Relaxed structures: BaCaW2O8

One point defect at a time was put into BaCaW2O8: O vacancy (site 1 of 2); Ca-on-W antisite (site 2 of 2). The perfect cell has 24 atoms. Its lattice was held, and the atoms relaxed.

A neutral O vacancy (site 1 of 2) in BaCaW2O8 (I-4), 24-atom cell, relaxed in PBEsol (VASP):
23
Lattice="-2.7244 2.7244 -5.9352 2.7244 -2.7244 -5.9352 -5.4487 -5.4487 0" pbc="T T T"
O -1.392 -0.667 -10.87
O -4.15 -4.736 -10.828
O -4.611 -3.952 -7.907
O -0.798 -1.516 -7.89
O -2.044 1.453 -7.073
O -2.066 -4.058 -6.989
O -3.422 -1.399 -7.01
W -2.737 -2.713 -5.988
Ba -5.426 -5.465 -5.922
Ba -0.043 -5.459 -5.919
W -2.687 2.608 -5.857
O -4.058 -3.365 -4.953
O -1.431 -2.034 -4.953
O -3.905 -0.793 -3.961
O -3.986 -6.301 -3.917
O -1.537 -4.581 -3.903
O -1.293 0.822 -3.745
Ca -5.365 -2.643 -3.064
Ca -0.025 -2.725 -2.979
W -2.776 -5.433 -2.924
W -2.647 -0.025 -2.925
O -3.68 -4.159 -2.015
O -1.897 -1.38 -2.023

A neutral O vacancy (site 1 of 2) in BaCaW2O8 (I-4), 24-atom cell, relaxed in PBE (CP2K):
23
Lattice="-2.766 2.766 -6.1521 2.766 -2.766 -6.1521 -5.532 -5.532 0" pbc="T T T"
W 0.038 -0.142 -12.072
O -4.185 -4.848 -11.165
O -1.464 -0.615 -11.226
O -0.706 -1.586 -8.212
O -4.786 -3.91 -8.13
O -2.174 -4.138 -7.262
O -3.414 -1.402 -7.263
O -2.184 1.498 -7.183
W -2.793 -2.765 -6.273
Ba -0.055 -5.52 -6.147
Ba 0.065 -0.065 -6.147
O -4.106 -3.373 -5.21
O -1.468 -2.156 -5.241
O -3.947 -0.755 -4.115
O -4.044 -6.357 -3.983
O -1.534 -4.697 -3.992
O -1.269 0.744 -3.867
Ca -5.359 -2.679 -3.25
Ca -0.062 -2.764 -3.076
W -2.665 -0.049 -3.075
W -2.824 -5.473 -3.023
O -3.701 -4.152 -2.175
O -1.987 -1.446 -2.197

A neutral Ca-on-W antisite (site 2 of 2) in BaCaW2O8 (I-4), 24-atom cell, relaxed in PBEsol (VASP):
24
Lattice="-2.7244 2.7244 -5.9352 2.7244 -2.7244 -5.9352 -5.4487 -5.4487 0" pbc="T T T"
Ba -2.724 -2.724 -11.857
Ca 0 0 -11.62
O -4.264 -3.945 -10.274
O -1.184 -1.504 -10.274
Ca -2.759 -5.339 -8.927
W -5.629 -3.34 -8.891
W 0.18 -2.109 -8.891
Ca -2.69 -0.11 -8.927
O -4.403 -4.063 -7.78
O -1.045 -1.386 -7.78
O -6.976 -3.839 -7.607
O 1.527 -1.609 -7.607
O -2.08 -4.192 -6.878
O -3.369 -1.256 -6.878
W -2.724 -2.724 -6.02
Ba 0 0 -5.932
O -4.138 -3.168 -5.008
O -1.31 -2.281 -5.008
O -4.044 -6.806 -4.225
O -1.405 1.357 -4.225
O -2.208 -4.279 -3.366
O -3.24 -1.17 -3.366
O -3.359 -4.208 -2.421
O -2.09 -1.241 -2.421

A neutral Ca-on-W antisite (site 2 of 2) in BaCaW2O8 (I-4), 24-atom cell, relaxed in PBE (CP2K):
24
Lattice="-2.766 2.766 -6.1521 2.766 -2.766 -6.1521 -5.532 -5.532 0" pbc="T T T"
Ba -2.766 -2.766 -12.286
Ca 0 0 -11.978
O -4.344 -4.009 -10.645
O -1.188 -1.523 -10.645
Ca -2.822 -5.403 -9.265
Ca -2.71 -0.129 -9.265
W -5.739 -3.407 -9.217
W 0.207 -2.125 -9.217
O -4.52 -4.166 -8.146
O -1.012 -1.366 -8.146
O -7.078 -3.893 -7.937
O 1.546 -1.639 -7.937
O -2.193 -4.221 -7.084
O -3.339 -1.311 -7.084
W -2.766 -2.766 -6.182
Ba 0 0 -6.165
O -4.204 -3.18 -5.199
O -1.328 -2.352 -5.199
O -4.103 -6.89 -4.357
O -1.429 1.358 -4.357
O -2.244 -4.398 -3.471
O -3.288 -1.134 -3.471
O -3.405 -4.314 -2.503
O -2.127 -1.218 -2.503
